Relaxed structures: Sc8C2N3

In Sc8C2N3, one C atom in 4 was replaced by B, Si or P. All runs used one cell of 26 atoms, in which the atoms and the lattice relaxed.

Sc8C2N3 (C2/m), relaxed in PBEsol:
{"group": "C2/m", "cell": {"a": 11.189, "b": 6.471, "c": 5.59, "beta": 109.2}, "sites": [["C", "4i", 0.2483, 0.5, 0.4959], ["N", "2a", 0, 0, 0], ["N", "4h", 0, 0.2504, 0.5], ["Sc", "4i", 0.1169, 0, 0.7408], ["Sc", "4i", 0.1209, 0.5, 0.7208], ["Sc", "8j", 0.1249, 0.2398, 0.2621]]}

Sc8C2N3 (C2/m), relaxed in r2SCAN+rVV10:
{"group": "C2/m", "cell": {"a": 11.264, "b": 6.515, "c": 5.618, "beta": 109.18}, "sites": [["C", "4i", 0.2484, 0.5, 0.4962], ["N", "2a", 0, 0, 0], ["N", "4h", 0, 0.2504, 0.5], ["Sc", "4i", 0.1172, 0, 0.7412], ["Sc", "4i", 0.1208, 0.5, 0.7209], ["Sc", "8j", 0.1251, 0.24, 0.2621]]}

Sc8C2N3 (C2/m), relaxed in HSE06:
{"group": "C2/m", "cell": {"a": 11.258, "b": 6.515, "c": 5.62, "beta": 109.14}, "sites": [["C", "4i", 0.2484, 0.5, 0.4961], ["N", "2a", 0, 0, 0], ["N", "4h", 0, 0.2504, 0.5], ["Sc", "4i", 0.1171, 0, 0.7406], ["Sc", "4i", 0.1211, 0.5, 0.7205], ["Sc", "8j", 0.1255, 0.24, 0.2628]]}

B substituting for C in Sc8C2N3 (C2/m), 1 in 4, relaxed in r2SCAN:
26
Lattice="0 -6.5615 0 -3.822 3.2807 -5.341 7.5409 3.2807 -5.3312" pbc="T T T"
Sc 1.912 0 -9.275
Sc 4.635 1.6 -9.29
Sc 4.635 4.961 -9.29
Sc 1.816 3.281 -9.183
B 5.649 0 -7.963
N 2.757 1.654 -8.006
C -0.044 3.281 -7.989
C 5.617 3.281 -8.013
N 2.757 4.907 -8.006
Sc 3.766 3.281 -6.844
Sc 0.919 -1.573 -6.746
Sc 3.621 0 -6.697
Sc 0.919 1.573 -6.746
N 1.846 0 -5.335
Sc 0.018 -3.281 -3.863
Sc 2.793 -1.57 -3.929
Sc 0.042 0 -3.945
Sc 2.793 1.57 -3.929
C 3.762 -3.281 -2.688
N 0.96 -1.624 -2.667
N 0.96 1.624 -2.667
Sc 1.882 -3.281 -1.509
Sc -0.905 -5.018 -1.385
Sc -0.905 -1.544 -1.385
Sc 1.826 0 -1.375
N -0.002 0 -0.007

B substituting for C in Sc8C2N3 (C2/m), 1 in 4, relaxed in PBEsol:
26
Lattice="0 -6.4894 0 -3.7895 3.2447 -5.3006 7.4816 3.2447 -5.2944" pbc="T T T"
Sc 1.901 0 -9.204
Sc 4.589 1.588 -9.231
Sc 4.589 4.901 -9.231
Sc 1.804 3.245 -9.118
C 5.573 3.245 -7.957
B 5.605 0 -7.905
N 2.74 1.635 -7.948
C -0.041 3.245 -7.926
N 2.74 4.854 -7.948
Sc 3.734 3.245 -6.792
Sc 0.915 -1.557 -6.696
Sc 0.915 1.557 -6.696
Sc 3.581 0 -6.649
N 1.832 0 -5.297
Sc 2.769 -1.554 -3.903
Sc 0.048 0 -3.911
Sc 2.769 1.554 -3.903
Sc 0.033 -3.245 -3.84
C 3.733 -3.245 -2.673
N 0.948 -1.609 -2.648
N 0.948 1.609 -2.648
Sc 1.869 -3.245 -1.497
Sc -0.888 -4.965 -1.367
Sc -0.888 -1.525 -1.367
Sc 1.811 0 -1.371
N 0.001 0 -0.005

B substituting for C in Sc8C2N3 (C2/m), 1 in 4, relaxed in HSE06:
26
Lattice="0 -6.554 0 -3.8116 3.277 -5.3293 7.5184 3.277 -5.3182" pbc="T T T"
Sc 1.905 0 -9.253
Sc 4.628 1.598 -9.264
Sc 4.628 4.956 -9.264
Sc 1.808 3.277 -9.165
N 2.746 1.654 -7.986
C -0.044 3.277 -7.971
C 5.599 3.277 -7.997
N 2.746 4.9 -7.986
B 5.631 0 -7.944
Sc 3.757 3.277 -6.825
Sc 0.913 -1.573 -6.731
Sc 3.618 0 -6.684
Sc 0.913 1.573 -6.731
N 1.84 0 -5.321
Sc 0.006 -3.277 -3.857
Sc 2.788 -1.571 -3.918
Sc 0.04 0 -3.936
Sc 2.788 1.571 -3.918
C 3.751 -3.277 -2.682
N 0.959 -1.621 -2.662
N 0.959 1.621 -2.662
Sc 1.878 -3.277 -1.502
Sc -0.91 -5.008 -1.386
Sc -0.91 -1.546 -1.386
Sc 1.821 0 -1.372
N -0.004 0 -0.008

Si substituting for C in Sc8C2N3 (C2/m), 1 in 4, relaxed in r2SCAN:
26
Lattice="0 -6.6381 0 -3.8827 3.3191 -5.3736 7.6357 3.3191 -5.346" pbc="T T T"
Sc 4.618 1.699 -9.371
Sc 4.618 4.94 -9.371
Sc 1.919 0 -9.299
Sc 1.801 3.319 -9.249
N 2.749 1.687 -8.052
N 2.749 4.951 -8.052
C -0.059 3.319 -8.039
Si 5.7 0 -7.908
Sc 3.814 3.319 -6.882
Sc 0.894 -1.599 -6.801
Sc 0.894 1.599 -6.801
Sc 3.483 0 -6.684
N -3.859 -3.319 -5.366
N 1.814 0 -5.347
Sc 0.051 0 -3.961
Sc 0.164 -3.319 -3.929
Sc 2.827 -1.583 -3.935
Sc 2.827 1.583 -3.935
C 3.806 -3.319 -2.709
N 0.997 -1.63 -2.684
C -1.945 0 -2.7
N 0.997 1.63 -2.684
Sc 1.911 -3.319 -1.529
Sc -0.823 -5.174 -1.354
Sc -0.823 -1.464 -1.354
Sc 1.907 0 -1.374

Si substituting for C in Sc8C2N3 (C2/m), 1 in 4, relaxed in PBEsol:
26
Lattice="0 -6.5572 0 -3.8564 3.2786 -5.3338 7.58 3.2786 -5.3036" pbc="T T T"
Sc 4.569 1.684 -9.309
Sc 4.569 4.873 -9.309
Sc 1.905 0 -9.228
Sc 1.788 3.279 -9.184
N 2.73 1.666 -7.989
C -0.061 3.279 -7.976
N 2.73 4.892 -7.989
Si 5.655 0 -7.853
Sc 3.779 3.279 -6.828
Sc 0.886 -1.58 -6.749
Sc 0.886 1.58 -6.749
Sc 3.447 0 -6.638
N -3.827 -3.279 -5.319
N 1.798 0 -5.303
Sc 0.179 -3.279 -3.904
Sc 2.803 -1.564 -3.909
Sc 0.052 0 -3.923
Sc 2.803 1.564 -3.909
C 3.779 -3.279 -2.691
N 0.986 -1.613 -2.661
C -1.933 0 -2.676
N 0.986 1.613 -2.661
Sc 1.898 -3.279 -1.512
Sc 1.89 0 -1.366
Sc -0.805 -5.107 -1.334
Sc -0.805 -1.45 -1.334

Si substituting for C in Sc8C2N3 (C2/m), 1 in 4, relaxed in HSE06:
26
Lattice="0 -6.6288 0 -3.8703 3.3144 -5.3652 7.6114 3.3144 -5.3376" pbc="T T T"
Sc 4.609 1.699 -9.355
Sc 4.609 4.93 -9.355
Sc 1.91 0 -9.281
Sc 1.791 3.314 -9.235
N 2.741 1.686 -8.038
C -0.059 3.314 -8.024
N 2.741 4.943 -8.038
Si 5.682 0 -7.901
Sc 3.805 3.314 -6.866
Sc 0.89 -1.599 -6.79
Sc 0.89 1.599 -6.79
Sc 3.479 0 -6.671
N -3.851 -3.314 -5.361
N 1.811 0 -5.339
Sc 0.05 0 -3.955
Sc 0.158 -3.314 -3.929
Sc 2.823 -1.584 -3.926
Sc 2.823 1.584 -3.926
C 3.795 -3.314 -2.704
N 0.994 -1.629 -2.681
C -1.94 0 -2.698
N 0.994 1.629 -2.681
Sc 1.907 -3.314 -1.524
Sc -0.83 -5.166 -1.354
Sc -0.83 -1.462 -1.354
Sc 1.902 0 -1.374

P substituting for C in Sc8C2N3 (C2/m), 1 in 4, relaxed in r2SCAN:
26
Lattice="0 -6.6181 0 -3.8592 3.309 -5.3598 7.5995 3.309 -5.3395" pbc="T T T"
Sc 4.606 1.687 -9.35
Sc 4.606 4.931 -9.35
Sc 1.914 0 -9.291
Sc 1.802 3.309 -9.218
N 2.767 1.673 -8.029
C -0.051 3.309 -8.013
N 2.767 4.946 -8.029
P 5.677 0 -7.925
Sc 3.78 3.309 -6.855
Sc 0.9 -1.591 -6.778
Sc 0.9 1.591 -6.778
Sc 3.508 0 -6.679
N -3.842 -3.309 -5.351
N 1.828 0 -5.338
Sc 0.055 0 -3.959
Sc 0.153 -3.309 -3.921
Sc 2.818 -1.577 -3.931
Sc 2.818 1.577 -3.931
C 3.787 -3.309 -2.703
N 0.971 -1.64 -2.679
C -1.939 0 -2.699
N 0.971 1.64 -2.679
Sc 1.915 -3.309 -1.515
Sc -0.848 -5.143 -1.36
Sc -0.848 -1.475 -1.36
Sc 1.879 0 -1.378

P substituting for C in Sc8C2N3 (C2/m), 1 in 4, relaxed in PBEsol:
26
Lattice="0 -6.5563 0 -3.8248 3.2782 -5.3134 7.5378 3.2782 -5.2975" pbc="T T T"
Sc 4.566 1.672 -9.275
Sc 4.566 4.884 -9.275
Sc 1.902 0 -9.215
Sc 1.793 3.278 -9.15
N 2.748 1.657 -7.963
N 2.748 4.899 -7.963
P 5.632 0 -7.863
C -0.046 3.278 -7.944
Sc 3.748 3.278 -6.796
Sc 0.897 -1.577 -6.72
Sc 0.897 1.577 -6.72
Sc 3.481 0 -6.629
N -3.807 -3.278 -5.3
N 1.814 0 -5.292
Sc 0.157 -3.278 -3.891
Sc 2.793 -1.562 -3.903
Sc 0.057 0 -3.923
Sc 2.793 1.562 -3.903
C 3.755 -3.278 -2.684
N 0.963 -1.626 -2.655
C -1.921 0 -2.675
N 0.963 1.626 -2.655
Sc 1.899 -3.278 -1.496
Sc 1.863 0 -1.366
Sc -0.836 -5.093 -1.346
Sc -0.836 -1.463 -1.346

P substituting for C in Sc8C2N3 (C2/m), 1 in 4, relaxed in r2SCAN+rVV10:
26
Lattice="0 -6.6023 0 -3.85 3.3011 -5.3444 7.5838 3.3011 -5.3258" pbc="T T T"
Sc 1.91 0 -9.267
Sc 4.598 1.685 -9.327
Sc 4.598 4.917 -9.327
Sc 1.8 3.301 -9.198
N 2.763 1.669 -8.007
C -0.049 3.301 -7.99
N 2.763 4.934 -8.007
P 5.666 0 -7.907
Sc 0.9 -1.589 -6.757
Sc 0.9 1.589 -6.757
Sc 3.771 3.301 -6.832
Sc 3.505 0 -6.661
N -3.832 -3.301 -5.334
N 1.824 0 -5.323
Sc 0.154 -3.301 -3.915
Sc 2.813 -1.575 -3.923
Sc 0.053 0 -3.949
Sc 2.813 1.575 -3.923
C 3.779 -3.301 -2.697
N 0.969 -1.636 -2.671
C -1.934 0 -2.691
N 0.969 1.636 -2.671
Sc 1.91 -3.301 -1.507
Sc -0.847 -5.129 -1.354
Sc -0.847 -1.473 -1.354
Sc 1.877 0 -1.371

P substituting for C in Sc8C2N3 (C2/m), 1 in 4, relaxed in HSE06:
26
Lattice="0 -6.6033 0 -3.8476 3.3017 -5.3512 7.5744 3.3017 -5.3293" pbc="T T T"
Sc 1.906 0 -9.27
Sc 4.595 1.686 -9.333
Sc 4.595 4.918 -9.333
Sc 1.792 3.302 -9.203
N 2.759 1.669 -8.014
C -0.052 3.302 -7.998
N 2.759 4.934 -8.014
P 5.657 0 -7.914
Sc 0.895 -1.589 -6.767
Sc 0.895 1.589 -6.767
Sc 3.77 3.302 -6.84
Sc 3.499 0 -6.666
N -3.832 -3.302 -5.344
N 1.823 0 -5.329
Sc 0.052 0 -3.952
Sc 0.148 -3.302 -3.92
Sc 2.813 -1.577 -3.921
Sc 2.813 1.577 -3.921
C 3.774 -3.302 -2.697
N 0.966 -1.639 -2.676
C -1.933 0 -2.696
N 0.966 1.639 -2.676
Sc 1.909 -3.302 -1.511
Sc -0.852 -5.132 -1.359
Sc -0.852 -1.471 -1.359
Sc 1.873 0 -1.378
